Relaxed structures: SrSc2TiO6

In SrSc2TiO6, every Ti atom was replaced by Zr or Nb. Each began in the structure of SrSc2TiO6, and the atoms and the lattice relaxed within its symmetry.

SrSc2NbO6 (R32), unstable to distortion according to a learned potential, relaxed in PBE (Quantum ESPRESSO):
{"group": "R32", "cell": {"a": 5.692, "c": 13.997}, "sites": [["Nb", "3a", 0, 0, 0], ["O", "9d", 0, 0.3406, 0], ["O", "9e", 0, 0.5833, 0.5], ["Sc", "6c", 0, 0, 0.2412], ["Sr", "3b", 0, 0, 0.5]]}

SrSc2NbO6 (R32), held on the lattice of SrSc2TiO6, relaxed in PBE (Quantum ESPRESSO):
{"group": "R32", "cell": {"a": 5.591, "c": 14.342}, "sites": [["Nb", "3a", 0, 0, 0], ["O", "9d", 0, 0.3458, 0], ["O", "9e", 0, 0.5775, 0.5], ["Sc", "6c", 0, 0, 0.2428], ["Sr", "3b", 0, 0, 0.5]]}
